Relaxed structures: PH4I

In PH4I, one P atom in 8 was replaced by Si, Ge or As. All runs used one cell of 48 atoms, in which the atoms and the lattice relaxed.

PH4I (P4/nmm), relaxed in r2SCAN+D3(BJ):
{"group": "P4/nmm", "origin": 2, "cell": {"a": 6.257, "c": 4.626}, "sites": [["H", "8i", 0.068, 0.75, 0.8222], ["I", "2c", 0.25, 0.25, 0.6086], ["P", "2a", 0.25, 0.75, 0]]}

PH4I (P4/nmm), relaxed in rVV10:
{"group": "P4/nmm", "origin": 2, "cell": {"a": 6.299, "c": 4.603}, "sites": [["H", "8i", 0.0675, 0.75, 0.8195], ["I", "2c", 0.25, 0.25, 0.6017], ["P", "2a", 0.25, 0.75, 0]]}

Si substituting for P in PH4I (P4/nmm), 1 in 8, spin-polarized, relaxed in r2SCAN+D3(BJ):
{"group": "I-4m2", "cell": {"a": 12.476, "c": 9.485}, "sites": [["H", "8i", 0, 0.0913, 0.4133], ["H", "8i", 0, 0.0968, 0.909], ["H", "8i", 0, 0.4088, 0.4119], ["H", "8i", 0, 0.4089, 0.9142], ["H", "16j", 0.1492, 0.2417, 0.9145], ["H", "16j", 0.1682, 0.2578, 0.4126], ["I", "8i", 0, 0.2559, 0.2078], ["I", "8i", 0, 0.2576, 0.6843], ["P", "2b", 0, 0, 0.5], ["P", "4f", 0, 0.5, 0.001], ["P", "8g", 0.241, 0.241, 0], ["Si", "2a", 0, 0, 0]]}

Si substituting for P in PH4I (P4/nmm), 1 in 8, spin-polarized, relaxed in rVV10:
{"group": "I-4m2", "cell": {"a": 12.592, "c": 9.353}, "sites": [["H", "8i", 0, 0.0913, 0.4111], ["H", "8i", 0, 0.0964, 0.907], ["H", "8i", 0, 0.4086, 0.4061], ["H", "8i", 0, 0.409, 0.9155], ["H", "16j", 0.1496, 0.2424, 0.9123], ["H", "16j", 0.1676, 0.2572, 0.4104], ["I", "8i", 0, 0.2539, 0.2111], ["I", "8i", 0, 0.2586, 0.689], ["P", "2b", 0, 0, 0.5], ["P", "4f", 0, 0.5, 0.0046], ["P", "8g", 0.2415, 0.2415, 0], ["Si", "2a", 0, 0, 0]]}

Ge substituting for P in PH4I (P4/nmm), 1 in 8, spin-polarized, relaxed in r2SCAN+D3(BJ):
{"group": "I-4m2", "cell": {"a": 12.529, "c": 9.427}, "sites": [["Ge", "2a", 0, 0, 0], ["H", "8i", 0, 0.0909, 0.4128], ["H", "8i", 0, 0.0988, 0.9053], ["H", "8i", 0, 0.4091, 0.4126], ["H", "8i", 0, 0.4093, 0.9124], ["H", "16j", 0.1503, 0.2422, 0.9138], ["H", "16j", 0.1678, 0.2573, 0.4122], ["I", "8i", 0, 0.2568, 0.6848], ["I", "8i", 0, 0.2573, 0.2073], ["P", "2b", 0, 0, 0.5], ["P", "4f", 0, 0.5, 0.5002], ["P", "8g", 0.2417, 0.2417, 0]]}

Ge substituting for P in PH4I (P4/nmm), 1 in 8, spin-polarized, relaxed in rVV10:
{"group": "I-4m2", "cell": {"a": 12.629, "c": 9.324}, "sites": [["Ge", "2a", 0, 0, 0], ["H", "8i", 0, 0.0911, 0.4109], ["H", "8i", 0, 0.0994, 0.9028], ["H", "8i", 0, 0.4089, 0.4077], ["H", "8i", 0, 0.4092, 0.9135], ["H", "16j", 0.1504, 0.2427, 0.9119], ["H", "16j", 0.1673, 0.2569, 0.4103], ["I", "8i", 0, 0.2554, 0.2107], ["I", "8i", 0, 0.2577, 0.689], ["P", "2b", 0, 0, 0.5], ["P", "4f", 0, 0.5, 0.0028], ["P", "8g", 0.242, 0.242, 0]]}

As substituting for P in PH4I (P4/nmm), 1 in 8, relaxed in r2SCAN+D3(BJ):
{"group": "I-4m2", "cell": {"a": 12.558, "c": 9.249}, "sites": [["As", "2a", 0, 0, 0], ["H", "8i", 0, 0.0908, 0.4112], ["H", "8i", 0, 0.0964, 0.9048], ["H", "8i", 0, 0.4091, 0.4114], ["H", "8i", 0, 0.4094, 0.9107], ["H", "16j", 0.1586, 0.2494, 0.9112], ["H", "16j", 0.1599, 0.2507, 0.411], ["I", "8i", 0, 0.25, 0.6952], ["I", "8i", 0, 0.2527, 0.1984], ["P", "2b", 0, 0, 0.5], ["P", "4f", 0, 0.5, 0.5002], ["P", "8g", 0.2494, 0.2494, 0]]}

As substituting for P in PH4I (P4/nmm), 1 in 8, relaxed in rVV10:
{"group": "I-4m2", "cell": {"a": 12.636, "c": 9.211}, "sites": [["As", "2a", 0, 0, 0], ["H", "8i", 0, 0.0911, 0.4099], ["H", "8i", 0, 0.0973, 0.9027], ["H", "8i", 0, 0.4089, 0.4101], ["H", "8i", 0, 0.4091, 0.9095], ["H", "16j", 0.1583, 0.2494, 0.91], ["H", "16j", 0.1597, 0.2507, 0.4096], ["I", "8i", 0, 0.2503, 0.6983], ["I", "8i", 0, 0.2524, 0.2019], ["P", "2b", 0, 0, 0.5], ["P", "4f", 0, 0.5, 0.5001], ["P", "8g", 0.2493, 0.2493, 0]]}
